Relaxed structures: AlSe

Biaxial strain was applied to a sheet of AlSe in its plane. Positive strain is tensile. Only the atoms relaxed in the strained cells.

A sheet of AlSe, relaxed in rev-vdW-DF2 (CP2K):
4
Lattice="3.7665 0 0 -1.8833 3.2619 0 0 0 17.9197" pbc="T T F"
Se 1.883 1.087 6.493
Al 0 0 7.671
Al 0 0 10.248
Se 1.883 1.087 11.426

A sheet of AlSe, -2% biaxial strain in its plane, relaxed in r2SCAN (VASP):
4
Lattice="3.6795 0 0 -1.8398 3.1866 0 0 0 17.9197" pbc="T T F"
Se 1.84 1.062 6.495
Al 0 0 7.669
Al 0 0 10.251
Se 1.84 1.062 11.425

A sheet of AlSe, -2% biaxial strain in its plane, relaxed in PBEsol (GPAW):
4
Lattice="3.6477 0 0 -1.8239 3.159 0 0 0 17.9197" pbc="T T F"
Se 1.824 1.053 6.456
Al 0 0 7.669
Al 0 0 10.25
Se 1.824 1.053 11.464

A sheet of AlSe, -2% biaxial strain in its plane, relaxed in rev-vdW-DF2 (CP2K):
4
Lattice="3.6917 0 0 -1.8459 3.1971 0 0 0 17.9197" pbc="T T F"
Se 1.846 1.066 6.46
Al 0 0 7.67
Al 0 0 10.25
Se 1.846 1.066 11.459

A sheet of AlSe, -1% biaxial strain in its plane, relaxed in r2SCAN (VASP):
4
Lattice="3.7171 0 0 -1.8585 3.2191 0 0 0 17.9197" pbc="T T F"
Se 1.859 1.073 6.513
Al 0 0 7.67
Al 0 0 10.25
Se 1.859 1.073 11.407

A sheet of AlSe, -1% biaxial strain in its plane, relaxed in PBEsol (GPAW):
4
Lattice="3.685 0 0 -1.8425 3.1913 0 0 0 17.9197" pbc="T T F"
Se 1.842 1.064 6.474
Al 0 0 7.67
Al 0 0 10.25
Se 1.842 1.064 11.446

A sheet of AlSe, -1% biaxial strain in its plane, relaxed in rev-vdW-DF2 (CP2K):
4
Lattice="3.7294 0 0 -1.8647 3.2297 0 0 0 17.9197" pbc="T T F"
Se 1.865 1.077 6.477
Al 0 0 7.671
Al 0 0 10.249
Se 1.865 1.077 11.443

A sheet of AlSe, +1% biaxial strain in its plane, relaxed in r2SCAN (VASP):
4
Lattice="3.7922 0 0 -1.8961 3.2841 0 0 0 17.9197" pbc="T T F"
Se 1.896 1.095 6.549
Al 0 0 7.671
Al 0 0 10.249
Se 1.896 1.095 11.371

A sheet of AlSe, +1% biaxial strain in its plane, relaxed in PBEsol (GPAW):
4
Lattice="3.7594 0 0 -1.8797 3.2557 0 0 0 17.9197" pbc="T T F"
Se 1.88 1.085 6.511
Al 0 0 7.671
Al 0 0 10.248
Se 1.88 1.085 11.409

A sheet of AlSe, +1% biaxial strain in its plane, relaxed in rev-vdW-DF2 (CP2K):
4
Lattice="3.8047 0 0 -1.9024 3.295 0 0 0 17.9197" pbc="T T F"
Se 1.902 1.098 6.51
Al 0 0 7.672
Al 0 0 10.248
Se 1.902 1.098 11.409

A sheet of AlSe, +2% biaxial strain in its plane, relaxed in r2SCAN (VASP):
4
Lattice="3.8297 0 0 -1.9149 3.3166 0 0 0 17.9197" pbc="T T F"
Se 1.915 1.106 6.567
Al 0 0 7.672
Al 0 0 10.248
Se 1.915 1.106 11.352

A sheet of AlSe, +2% biaxial strain in its plane, relaxed in PBEsol (GPAW):
4
Lattice="3.7966 0 0 -1.8983 3.288 0 0 0 17.9197" pbc="T T F"
Se 1.898 1.096 6.529
Al 0 0 7.672
Al 0 0 10.247
Se 1.898 1.096 11.39

A sheet of AlSe, +2% biaxial strain in its plane, relaxed in LDA (Quantum ESPRESSO):
4
Lattice="3.7658 0 0 -1.8829 3.2612 0 0 0 17.9197" pbc="T T F"
Se 1.883 1.087 6.554
Al 0 0 7.684
Al 0 0 10.235
Se 1.883 1.087 11.366

A sheet of AlSe, +2% biaxial strain in its plane, relaxed in rev-vdW-DF2 (CP2K):
4
Lattice="3.8424 0 0 -1.9212 3.3276 0 0 0 17.9197" pbc="T T F"
Se 1.921 1.109 6.527
Al 0 0 7.672
Al 0 0 10.247
Se 1.921 1.109 11.392
